Relaxed structures: SiC

Hydrostatic pressure was applied to SiC. The atoms and the lattice relaxed at each pressure.

SiC (R3m), unstable to distortion according to a learned potential, relaxed in PBEsol:
{"group": "R3m", "cell": {"a": 2.861, "c": 35.524}, "sites": [["C", "3a", 0, 0, 0.0192], ["C", "3a", 0, 0, 0.0624], ["C", "3a", 0, 0, 0.4832], ["C", "3a", 0, 0, 0.8031], ["Si", "3a", 0, 0, 0.2632], ["Si", "3a", 0, 0, 0.3304], ["Si", "3a", 0, 0, 0.5386], ["Si", "3a", 0, 0, 0.7498]]}

SiC (R3m), at 3 GPa, relaxed in PBEsol:
{"group": "R3m", "cell": {"a": 2.843, "c": 35.306}, "sites": [["C", "3a", 0, 0, 0.1966], ["C", "3a", 0, 0, 0.5165], ["C", "3a", 0, 0, 0.9377], ["C", "3a", 0, 0, 0.9809], ["Si", "3a", 0, 0, 0.25], ["Si", "3a", 0, 0, 0.4609], ["Si", "3a", 0, 0, 0.6702], ["Si", "3a", 0, 0, 0.7372]]}

SiC (R3m), at 6 GPa, relaxed in PBEsol:
{"group": "R3m", "cell": {"a": 2.827, "c": 35.124}, "sites": [["C", "3a", 0, 0, 0.019], ["C", "3a", 0, 0, 0.0622], ["C", "3a", 0, 0, 0.4837], ["C", "3a", 0, 0, 0.8037], ["Si", "3a", 0, 0, 0.2624], ["Si", "3a", 0, 0, 0.3294], ["Si", "3a", 0, 0, 0.5394], ["Si", "3a", 0, 0, 0.7502]]}

SiC (R3m), at 9 GPa, relaxed in PBEsol:
{"group": "R3m", "cell": {"a": 2.811, "c": 34.969}, "sites": [["C", "3a", 0, 0, 0.1961], ["C", "3a", 0, 0, 0.5161], ["C", "3a", 0, 0, 0.938], ["C", "3a", 0, 0, 0.981], ["Si", "3a", 0, 0, 0.2497], ["Si", "3a", 0, 0, 0.4604], ["Si", "3a", 0, 0, 0.671], ["Si", "3a", 0, 0, 0.7378]]}
